Relaxed structures: Zr2Ti3RuN6

The amount of C in Zr2Ti3RuN6 was varied, by putting it in place of one N atom (site 1 of 2) in cells of 48 and 12 atoms. In each cell the atoms and the lattice relaxed.

Zr2Ti3RuN6 (C2/m), relaxed in PBEsol (our DFT code):
{"group": "C2/m", "cell": {"a": 5.303, "b": 9.176, "c": 5.344, "beta": 109.17}, "sites": [["N", "4i", 0.2383, 0.5, 0.2361], ["N", "8j", 0.2469, 0.1644, 0.233], ["Ru", "2d", 0, 0.5, 0.5], ["Ti", "2a", 0, 0, 0], ["Ti", "4g", 0, 0.3457, 0], ["Zr", "4h", 0, 0.1669, 0.5]]}

Zr2Ti3RuN6 (C2/m), relaxed in LDA (VASP):
{"group": "C2/m", "cell": {"a": 5.272, "b": 9.124, "c": 5.317, "beta": 109.18}, "sites": [["N", "4i", 0.238, 0.5, 0.2363], ["N", "8j", 0.2472, 0.1642, 0.2333], ["Ru", "2d", 0, 0.5, 0.5], ["Ti", "2a", 0, 0, 0], ["Ti", "4g", 0, 0.3451, 0], ["Zr", "4h", 0, 0.1669, 0.5]]}

Zr2Ti3RuN6 (C2/m), relaxed in HSE06 (our DFT code):
{"group": "C2/m", "cell": {"a": 5.337, "b": 9.173, "c": 5.351, "beta": 108.75}, "sites": [["N", "4i", 0.2475, 0.5, 0.2444], ["N", "8j", 0.2466, 0.164, 0.2321], ["Ru", "2d", 0, 0.5, 0.5], ["Ti", "2a", 0, 0, 0], ["Ti", "4g", 0, 0.3526, 0], ["Zr", "4h", 0, 0.1667, 0.5]]}

C substituting for N (site 1 of 2) in Zr2Ti3RuN6 (C2/m), 4.17% C, relaxed in r2SCAN (our DFT code) (doubtful: the cells may differ in a second way, such as a distortion that only some of them made, so their differences needn't come from the stated change):
48
Lattice="-4.4441 4.6336 5.0795 -4.4441 -4.6336 5.0795 6.2429 4.6336 5.0983" pbc="T T T"
Zr -0.903 1.535 2.551
N 0.067 0 3.84
N -2.676 -1.535 3.897
N -2.676 1.535 3.897
N -0.018 3.115 3.878
Ti -4.441 -1.41 5.089
Ti -1.761 0 5.079
Ti -4.441 1.41 5.089
Ti 0.889 1.415 5.083
Ti -1.808 3.185 5.093
Ti 3.592 3.223 5.083
Ti -4.433 4.634 5.091
Ti 0.827 4.634 5.114
C -0.847 4.634 6.248
N -3.529 -3.118 6.294
N -0.862 -1.517 6.286
N -3.61 0 6.334
N -0.862 1.518 6.286
N -3.529 3.118 6.294
N 1.817 3.1 6.278
N 4.472 4.634 6.258
Ru -2.476 4.634 7.548
Zr -2.643 -1.542 7.613
Ru -5.438 0 7.627
Zr -2.643 1.542 7.613
Zr 2.717 1.534 7.619
Zr -5.348 3.099 7.63
Ru 2.73 4.634 7.588
Ru -0.076 0 7.708
Zr 0.009 3.078 7.653
Zr 0.009 6.19 7.653
N 0.976 4.634 8.943
N -7.111 0 9
N -1.82 0 9.018
N -4.462 1.518 8.957
N 0.909 1.516 8.986
N -1.781 3.102 8.981
N -1.781 6.165 8.981
N 0.909 7.752 8.986
Ti -6.252 1.448 10.172
Ti -0.852 1.41 10.163
Ti -3.555 3.218 10.163
Ti -0.88 4.634 10.163
N 0.026 3.092 11.341
N 0.026 6.175 11.341
N -2.627 1.534 11.358
N -2.736 4.634 11.42
Zr -1.727 3.099 12.699

C substituting for N (site 1 of 2) in Zr2Ti3RuN6 (C2/m), 4.17% C, relaxed in PBEsol (our DFT code) (doubtful: the cells may differ in a second way, such as a distortion that only some of them made, so their differences needn't come from the stated change):
48
Lattice="-4.4209 4.5989 5.0464 -4.4209 -4.5989 5.0464 6.1909 4.5989 5.0481" pbc="T T T"
Zr -0.905 1.528 2.531
N 0.041 0 3.824
N -0.033 3.103 3.836
N -2.669 -1.51 3.871
N -2.669 1.51 3.871
Ti -1.762 0 5.042
Ti 0.871 1.422 5.035
Ti -1.784 3.137 5.046
Ti 3.535 3.167 5.04
Ti -4.409 -1.428 5.061
Ti -4.409 1.428 5.061
Ti -4.413 4.599 5.055
Ti 0.819 4.599 5.074
N -0.865 -1.497 6.234
N -0.865 1.497 6.234
N 1.798 3.084 6.234
C -0.849 4.599 6.193
N 4.449 4.599 6.158
N -3.512 -3.108 6.258
N -3.622 0 6.299
N -3.512 3.108 6.258
Ru -2.416 4.599 7.489
Ru 2.749 4.599 7.501
Zr -2.635 -1.53 7.563
Ru -5.479 0 7.577
Zr -2.635 1.53 7.563
Zr 2.688 1.529 7.556
Zr -0.004 3.046 7.59
Zr -5.326 3.071 7.577
Zr -0.004 6.152 7.59
Ru -0.103 0 7.664
N -4.454 1.495 8.883
N 0.892 1.5 8.911
N -1.785 3.084 8.923
N 0.984 4.599 8.859
N -1.785 6.114 8.923
N 0.892 7.698 8.911
N -7.095 0 8.97
N -1.821 0 8.972
Ti -0.885 1.432 10.086
Ti -6.205 1.462 10.092
Ti -3.55 3.177 10.081
Ti -0.884 4.599 10.084
N 0.013 3.074 11.245
N 0.013 6.124 11.245
N -2.623 1.515 11.28
N -2.745 4.599 11.338
Zr -1.732 3.07 12.603

C substituting for N (site 1 of 2) in Zr2Ti3RuN6 (C2/m), 4.17% C, relaxed in HSE06 (our DFT code) (doubtful: the cells may differ in a second way, such as a distortion that only some of them made, so their differences needn't come from the stated change):
48
Lattice="-4.4184 4.6054 5.0488 -4.4184 -4.6054 5.0488 6.2269 4.6054 5.0851" pbc="T T T"
Zr -0.9 1.524 2.542
N 0.082 0 3.799
N -2.661 -1.53 3.884
N -2.661 1.53 3.884
N -0.009 3.1 3.869
Ti -1.742 0 5.053
Ti 0.91 1.383 5.065
Ti -1.793 3.192 5.071
Ti 3.591 3.242 5.058
Ti 0.83 4.605 5.102
N -3.503 -3.099 6.25
N -3.503 3.099 6.25
N 1.821 3.101 6.249
C -0.821 4.605 6.223
N -0.844 -1.508 6.252
N -3.566 0 6.3
N -0.844 1.508 6.252
N 4.474 4.605 6.283
Ru -2.502 4.605 7.505
Zr -2.615 -1.535 7.574
Ru -5.35 0 7.587
Zr -2.615 1.535 7.574
Zr 2.715 1.519 7.58
Zr -5.318 3.082 7.59
Zr 0.016 3.064 7.625
Ru 2.736 4.605 7.579
Zr 0.016 6.147 7.625
Ru -0.074 0 7.666
N -7.063 0 8.911
N -1.825 0 8.946
N -4.428 1.506 8.918
N 0.913 1.498 8.948
N -1.766 3.089 8.934
N 0.972 4.605 8.891
N -1.766 6.122 8.934
N 0.913 7.713 8.948
Ti -8.831 0 10.095
Ti -6.212 1.414 10.119
Ti -0.828 1.363 10.107
Ti -3.509 3.222 10.114
Ti 1.8 3.231 10.139
Ti -0.867 4.605 10.122
Ti 1.8 5.98 10.139
N -2.597 1.505 11.297
N 0.051 3.073 11.291
N 0.051 6.138 11.291
N -2.71 4.605 11.387
Zr -1.703 3.087 12.629

C substituting for N (site 1 of 2) in Zr2Ti3RuN6 (C2/m), 16.7% C, relaxed in r2SCAN (our DFT code):
12
Lattice="2.6723 -4.6619 0.0191 2.6723 4.6619 0.0191 -1.7453 0 5.0812" pbc="T T T"
Ti 2.668 -1.426 0.023
Ti 2.668 1.426 0.023
Ti 5.33 0 0.078
N 0.903 -1.55 1.188
C 3.55 0 1.211
N 0.903 1.55 1.188
Zr 1.798 -3.118 2.566
Ru 1.862 0 2.557
Zr 1.798 3.118 2.566
N 2.691 -1.535 3.913
N 0.025 0 3.89
N 2.691 1.535 3.913

C substituting for N (site 1 of 2) in Zr2Ti3RuN6 (C2/m), 16.7% C, relaxed in PBEsol (our DFT code):
12
Lattice="2.6543 -4.624 0.0174 2.6543 4.624 0.0174 -1.7366 0 5.0411" pbc="T T T"
Ti 2.643 -1.431 0.02
Ti 2.643 1.431 0.02
Ti 5.29 0 0.065
N 0.898 -1.537 1.177
C 3.518 0 1.2
N 0.898 1.537 1.177
Zr 1.79 -3.085 2.546
Ru 1.851 0 2.533
Zr 1.79 3.085 2.546
N 2.67 -1.519 3.883
N 0.03 0 3.863
N 2.67 1.519 3.883

C substituting for N (site 1 of 2) in Zr2Ti3RuN6 (C2/m), 16.7% C, relaxed in LDA (VASP):
12
Lattice="2.6403 -4.5958 0.0163 2.6403 4.5958 0.0163 -1.7292 0 5.016" pbc="T T T"
Ti 2.628 -1.427 0.019
Ti 2.628 1.427 0.019
Ti 5.264 0 0.06
N 0.894 -1.526 1.172
C 3.498 0 1.192
N 0.894 1.526 1.172
Zr 1.781 -3.065 2.533
Ru 1.835 0 2.519
Zr 1.781 3.065 2.533
N 0.032 0 3.842
N 2.653 -1.508 3.862
N 2.653 1.508 3.862

C substituting for N (site 1 of 2) in Zr2Ti3RuN6 (C2/m), 16.7% C, relaxed in HSE06 (our DFT code):
12
Lattice="2.6585 -4.63 0.0207 2.6585 4.63 0.0207 -1.7333 0 5.0654" pbc="T T T"
Ti 2.657 -1.396 0.023
Ti 2.657 1.396 0.023
Ti 5.296 0 0.071
N 0.906 -1.523 1.186
C 3.544 0 1.221
N 0.906 1.523 1.186
Ru 1.821 0 2.547
Zr 1.791 -3.106 2.554
Zr 1.791 3.106 2.554
N 2.68 -1.517 3.912
N 0.03 0 3.874
N 2.68 1.517 3.912
